Relaxed structures: Ru3Rh3Co

Films of Ru3Rh3Co with (11-20) faces were cut to different thicknesses. Each has the bulk's composition, and bare surfaces. The in-plane lattice was held at the bulk's, and all atoms relaxed.

The (11-20) surface of Ru3Rh3Co (R3m), 4.0 Å film, spin-polarized, relaxed in r2SCAN (doubtful):
21
Lattice="15.2331 0.0018 0 -0.4678 4.5975 0 0 0 15.6524" pbc="T T F"
Ru 10.852 0.313 6.611
Ru 8.555 1.651 6.615
Rh -0.186 2.274 6.594
Rh 6.251 2.963 6.587
Ru 12.69 3.6 6.617
Rh 3.819 4.299 6.555
Co 2.079 0.992 6.711
Rh 6.485 0.68 7.826
Ru 12.87 1.269 7.826
Rh 4.064 1.983 7.826
Ru 10.636 2.602 7.826
Co 1.869 3.32 7.826
Ru 8.33 3.983 7.826
Rh -0.423 4.566 7.826
Co 2.079 0.992 8.941
Ru 10.852 0.313 9.041
Ru 8.555 1.651 9.038
Ru 12.69 3.6 9.035
Rh -0.186 2.274 9.059
Rh 6.251 2.963 9.065
Rh 3.819 4.299 9.098

The (11-20) surface of Ru3Rh3Co (R3m), 4.0 Å film, spin-polarized, relaxed in PBEsol:
21
Lattice="15.1266 0 0 -0.4651 4.5704 0 0 0 15.6524" pbc="T T F"
Ru 10.783 0.304 6.611
Ru 8.492 1.658 6.616
Rh -0.187 2.232 6.595
Rh 6.195 2.967 6.584
Ru 12.609 3.585 6.611
Rh 3.799 4.28 6.602
Co 2.063 0.966 6.722
Rh 6.44 0.694 7.826
Ru 12.793 1.275 7.826
Rh 4.044 1.993 7.826
Ru 10.58 2.587 7.826
Co 1.826 3.257 7.826
Ru 8.256 3.975 7.826
Rh -0.424 4.508 7.826
Co 2.063 0.966 8.93
Ru 10.783 0.304 9.041
Ru 8.492 1.658 9.036
Ru 12.609 3.585 9.041
Rh -0.187 2.232 9.057
Rh 6.195 2.967 9.068
Rh 3.799 4.28 9.05

The (11-20) surface of Ru3Rh3Co (R3m), 5.3 Å film, spin-polarized, relaxed in r2SCAN:
28
Lattice="15.2331 0.0018 0 -0.4678 4.5975 0 0 0 16.9786" pbc="T T F"
Rh -0.197 2.276 6.564
Rh 6.273 2.938 6.553
Rh 3.79 4.31 6.565
Ru 10.856 0.316 6.67
Ru 8.577 1.615 6.67
Ru 12.659 3.638 6.66
Co 2.068 1.02 6.821
Rh 6.44 0.658 7.72
Ru 12.959 1.287 7.744
Ru 10.636 2.615 7.72
Ru 8.286 3.937 7.734
Rh 4.092 2.015 7.759
Co 1.85 3.303 7.794
Rh -0.401 4.564 7.761
Co 2.084 1.004 9.184
Ru 8.52 1.638 9.245
Rh -0.167 2.266 9.218
Ru 12.725 3.586 9.235
Rh 3.858 4.314 9.219
Ru 10.87 0.316 9.259
Rh 6.206 2.956 9.258
Co 1.834 3.319 10.158
Ru 12.893 1.339 10.318
Ru 10.622 2.614 10.308
Ru 8.344 3.914 10.309
Rh 6.507 0.639 10.426
Rh 4.024 2.011 10.413
Rh -0.431 4.574 10.415

The (11-20) surface of Ru3Rh3Co (R3m), 5.3 Å film, spin-polarized, relaxed in PBEsol:
28
Lattice="15.1266 0 0 -0.4651 4.5704 0 0 0 16.9786" pbc="T T F"
Rh -0.188 2.272 6.601
Rh 6.205 2.933 6.587
Rh 3.773 4.265 6.626
Ru 10.788 0.323 6.658
Ru 8.502 1.633 6.669
Ru 12.597 3.596 6.664
Co 2.06 0.98 6.815
Rh 6.395 0.66 7.726
Ru 12.866 1.284 7.74
Rh 4.061 1.976 7.747
Ru 10.556 2.61 7.744
Ru 8.23 3.935 7.747
Co 1.833 3.262 7.8
Rh -0.406 4.549 7.76
Ru 10.788 0.325 9.234
Co 2.065 0.977 9.179
Ru 8.462 1.649 9.231
Rh -0.173 2.263 9.219
Ru 12.634 3.569 9.238
Rh 3.828 4.261 9.231
Rh 6.162 2.945 9.252
Co 1.827 3.265 10.163
Ru 12.829 1.311 10.315
Ru 10.555 2.608 10.321
Ru 8.27 3.918 10.309
Rh 6.438 0.648 10.392
Rh 4.006 1.98 10.353
Rh -0.421 4.558 10.378

The (11-20) surface of Ru3Rh3Co (R3m), 6.6 Å film, spin-polarized, relaxed in r2SCAN:
35
Lattice="15.2331 0.0018 0 -0.4678 4.5975 0 0 0 18.3048" pbc="T T F"
Ru 10.866 0.314 6.612
Ru 8.549 1.66 6.63
Rh -0.17 2.257 6.58
Rh 6.245 2.98 6.563
Ru 12.698 3.587 6.634
Rh 3.801 4.313 6.591
Co 2.067 0.985 6.81
Rh 6.458 0.689 7.745
Ru 10.629 2.614 7.712
Ru 12.922 1.267 7.77
Rh 4.066 2.017 7.774
Ru 8.326 3.972 7.767
Rh -0.414 4.548 7.778
Co 1.843 3.291 7.868
Ru 10.874 0.319 9.152
Co 2.092 0.994 9.152
Ru 8.522 1.643 9.152
Rh -0.175 2.247 9.152
Rh 6.229 2.99 9.152
Ru 12.686 3.583 9.152
Rh 3.839 4.315 9.152
Co 1.843 3.291 10.437
Ru 12.922 1.267 10.535
Rh 4.066 2.017 10.531
Ru 8.326 3.972 10.537
Rh -0.414 4.548 10.527
Rh 6.458 0.689 10.56
Ru 10.629 2.614 10.593
Co 2.067 0.985 11.494
Ru 10.866 0.314 11.693
Ru 8.549 1.66 11.675
Rh -0.17 2.257 11.725
Rh 6.245 2.98 11.741
Ru 12.698 3.587 11.67
Rh 3.801 4.313 11.714

The (11-20) surface of Ru3Rh3Co (R3m), 6.6 Å film, spin-polarized, relaxed in PBEsol:
35
Lattice="15.1266 0 0 -0.4651 4.5704 0 0 0 18.3048" pbc="T T F"
Ru 10.789 0.32 6.618
Ru 8.483 1.655 6.632
Rh -0.158 2.255 6.6
Rh 6.177 2.959 6.584
Ru 12.624 3.568 6.637
Rh 3.773 4.267 6.609
Co 2.059 0.969 6.816
Ru 10.557 2.603 7.725
Rh 6.405 0.685 7.763
Ru 12.844 1.27 7.776
Rh 4.043 1.987 7.783
Ru 8.258 3.948 7.775
Rh -0.414 4.53 7.781
Co 1.83 3.264 7.866
Ru 10.8 0.323 9.152
Co 2.073 0.978 9.152
Ru 8.462 1.641 9.152
Rh -0.161 2.251 9.152
Rh 6.168 2.97 9.152
Ru 12.613 3.561 9.152
Rh 3.804 4.266 9.152
Co 1.83 3.264 10.438
Rh 6.405 0.685 10.542
Ru 12.844 1.27 10.528
Rh 4.043 1.987 10.521
Ru 8.258 3.948 10.53
Rh -0.414 4.53 10.523
Ru 10.557 2.603 10.58
Co 2.059 0.969 11.489
Ru 10.789 0.32 11.687
Ru 8.483 1.655 11.672
Rh -0.158 2.255 11.705
Rh 6.177 2.959 11.721
Ru 12.624 3.568 11.667
Rh 3.773 4.267 11.696
